Monoclinic Cu2P2O7 from first principles

This crystal was derived from Co2P2O7 (P21/c) by replacing Co by Cu.

Method
Structure relaxed by r2SCAN in the program VASP. Also run on that structure: the hybrid HSE06 (VASP). Relaxed separately: PBEsol (VASP).

Computing times, on virtual CPUs of a shared Intel Xeon server
Method | k-points | One run
r2SCAN (VASP) | 5×2×4 | 5.6 min on 16 CPUs
PBEsol (VASP) | 5×2×4 | 4.5 min on 6 CPUs
HSE06 (VASP) | 3×1×2 | 6.2 min on 16 CPUs
One run is the wall time to compute the 22-atom cell from scratch, at fixed geometry with those k-points, plus any analysis of its bands, orbitals and charges, which differs between methods.

The formation energy's elemental references include orthorhombic P. Bulk Cu2P2O7 was computed with parallel spins. At its relaxed geometry under PBEsol, the lower of two antiparallel starts ends within 15 meV per magnetic atom, so the true order is left open.

Properties
Property | r2SCAN | HSE06 | PBEsol
Band gap (eV) | 0.92 | 3.52 | 0.00
Formation energy (eV/atom) | −1.846 | n/a | −1.654
Spin moment per atom (μB) | 0.18 | 0.18 | 0.18
Volume per atom (Å³) | 10.79 | n/a | 10.86
Harmonic-mean electron mass (m_e) | 2.254 | n/a | n/a

In r2SCAN the valence edge is mainly Cu d and O p; the conduction edge is mainly Cu d. PBEsol+DMFT in the program w2dynamics has no result, as its Monte Carlo chains kept copper's hole in too low an orbital.

Experiment
A sample of this composition has been made, with a cell that fits C2/c (Baitahe et al., 2015).

Stability
At 0 K, the machine-learned potential PET-OMat-S finds no imaginary vibration in a supercell of 44 atoms.

Structure
Monoclinic, P21/c (No. 14), with a = 4.557 Å, b = 9.941 Å, c = 5.380 Å, β = 103.0°
O 2a (0, 0, 0), 4e (0.117, 0.811, 0.302), 4e (0.291, 0.479, 0.159), 4e (0.371, 0.187, 0.019)
P 4e (0.139, 0.399, 0.333)
Cu 4e (0.595, 0.163, 0.379)